Relaxed structures: NaTl3Br4

The amount of Te in NaTl3Br4 was varied, by putting it in place of one Br atom (next to 2 Na and 4 Tl) in cells of 32, 16 and 8 atoms. In each cell the atoms and the lattice relaxed.

NaTl3Br4 (Cmmm), relaxed in WC (GPAW):
{"group": "Cmmm", "cell": {"a": 9.134, "b": 12.832, "c": 4.511}, "sites": [["Br", "4h", 0.2318, 0, 0.5], ["Br", "4i", 0, 0.2393, 0], ["Na", "2a", 0, 0, 0], ["Tl", "2b", 0, 0.5, 0], ["Tl", "4f", 0.25, 0.25, 0.5]]}

Te substituting for Br (next to 2 Na and 4 Tl) in NaTl3Br4 (Cmmm), 6.25% Te, relaxed in r2SCAN (our DFT code):
{"group": "Imm2", "cell": {"a": 12.903, "b": 18.252, "c": 9.36}, "sites": [["Br", "2a", 0, 0, 0.2349], ["Br", "2a", 0, 0, 0.7724], ["Br", "2b", 0, 0.5, 0.2282], ["Br", "4d", 0, 0.2432, 0.2156], ["Br", "4d", 0, 0.2468, 0.7726], ["Br", "8e", 0.2356, 0.1233, 0.0084], ["Br", "8e", 0.2393, 0.3758, 0.9961], ["Na", "4d", 0, 0.1229, 0.9984], ["Na", "4d", 0, 0.3701, 0.0036], ["Te", "2b", 0, 0.5, 0.7553], ["Tl", "4c", 0.2416, 0.5, 0.7481], ["Tl", "4c", 0.2487, 0.5, 0.2513], ["Tl", "4d", 0, 0.1263, 0.4988], ["Tl", "4d", 0, 0.3735, 0.5021], ["Tl", "8e", 0.2487, 0.2529, 0.2525]]}

Te substituting for Br (next to 2 Na and 4 Tl) in NaTl3Br4 (Cmmm), 6.25% Te, relaxed in PBEsol (our DFT code):
{"group": "Imm2", "cell": {"a": 12.711, "b": 18.038, "c": 9.172}, "sites": [["Br", "2a", 0, 0, 0.2368], ["Br", "2a", 0, 0, 0.7695], ["Br", "2b", 0, 0.5, 0.232], ["Br", "4d", 0, 0.2432, 0.2199], ["Br", "4d", 0, 0.2473, 0.7703], ["Br", "8e", 0.2375, 0.1236, 0.007], ["Br", "8e", 0.2412, 0.3757, 0.9959], ["Na", "4d", 0, 0.1232, 0.9979], ["Na", "4d", 0, 0.3704, 0.0042], ["Te", "2b", 0, 0.5, 0.7574], ["Tl", "4c", 0.2425, 0.5, 0.7478], ["Tl", "4c", 0.2489, 0.5, 0.2505], ["Tl", "4d", 0, 0.1262, 0.4996], ["Tl", "4d", 0, 0.3744, 0.5022], ["Tl", "8e", 0.2488, 0.2527, 0.2519]]}

Te substituting for Br (next to 2 Na and 4 Tl) in NaTl3Br4 (Cmmm), 12.5% Te, spin-polarized, relaxed in r2SCAN (our DFT code):
16
Lattice="0 0 9.1532 4.7091 -6.3631 4.5766 4.7091 6.3631 4.5766" pbc="T T T"
Te 2.292 0 2.289
Br 4.697 -3.346 4.578
Tl 4.665 0 4.631
Br 4.697 3.346 4.578
Br 2.075 0 6.865
Tl 4.665 0 9.099
Na 9.372 0 9.124
Br 4.696 -3.346 9.151
Br 4.696 3.346 9.151
Tl 7.051 -3.178 11.441
Tl 2.417 -3.122 11.442
Br 7.224 0 11.442
Tl 2.417 3.122 11.442
Tl 7.051 3.178 11.441
Na 9.371 0 13.759
Br 7.378 0 16.019

Te substituting for Br (next to 2 Na and 4 Tl) in NaTl3Br4 (Cmmm), 12.5% Te, spin-polarized, relaxed in PBEsol (our DFT code):
16
Lattice="0 0 9.0442 4.6146 -6.2667 4.5221 4.6146 6.2667 4.5221" pbc="T T T"
Te 2.225 0 2.261
Br 4.616 -3.274 4.523
Br 4.616 3.274 4.523
Tl 4.564 0 4.554
Tl 2.308 -3.134 6.784
Br 2.068 0 6.782
Tl 2.308 3.134 6.784
Br 4.616 -3.274 9.043
Tl 4.564 0 9.012
Na 9.177 0 9.02
Br 4.616 3.274 9.043
Tl 2.371 -3.083 11.305
Br 7.045 0 11.305
Tl 2.371 3.083 11.305
Na 9.178 0 13.591
Br 7.19 0 15.827

Te substituting for Br (next to 2 Na and 4 Tl) in NaTl3Br4 (Cmmm), 25% Te, spin-polarized, relaxed in r2SCAN (our DFT code):
8
Lattice="0 0 4.6626 4.6778 -6.2794 0 4.6778 6.2794 0" pbc="T T T"
Br 4.672 -3.31 0
Tl 4.539 0 0
Na 9.237 0 0
Br 4.672 3.31 0
Tl 2.365 -3.152 2.331
Te 2.288 0 2.331
Br 7.283 0 2.331
Tl 2.365 3.152 2.331

Te substituting for Br (next to 2 Na and 4 Tl) in NaTl3Br4 (Cmmm), 25% Te, spin-polarized, relaxed in PBEsol (our DFT code):
8
Lattice="0 0 4.5895 4.5936 -6.1851 0 4.5936 6.1851 0" pbc="T T T"
Br 4.614 -3.233 0
Tl 4.449 0 0
Na 9.063 0 0
Br 4.614 3.233 0
Tl 2.336 -3.105 2.295
Te 2.234 0 2.295
Br 7.102 0 2.295
Tl 2.336 3.105 2.295

Te substituting for Br (next to 2 Na and 4 Tl) in NaTl3Br4 (Cmmm), 25% Te, spin-polarized, relaxed in WC (GPAW):
8
Lattice="0 0 4.5758 4.5792 -6.1702 0 4.5792 6.1702 0" pbc="T T T"
Br 4.601 -3.221 0
Tl 4.443 0 0
Na 9.033 0 0
Br 4.601 3.221 0
Tl 2.328 -3.092 2.288
Te 2.23 0 2.288
Br 7.071 0 2.288
Tl 2.328 3.092 2.288
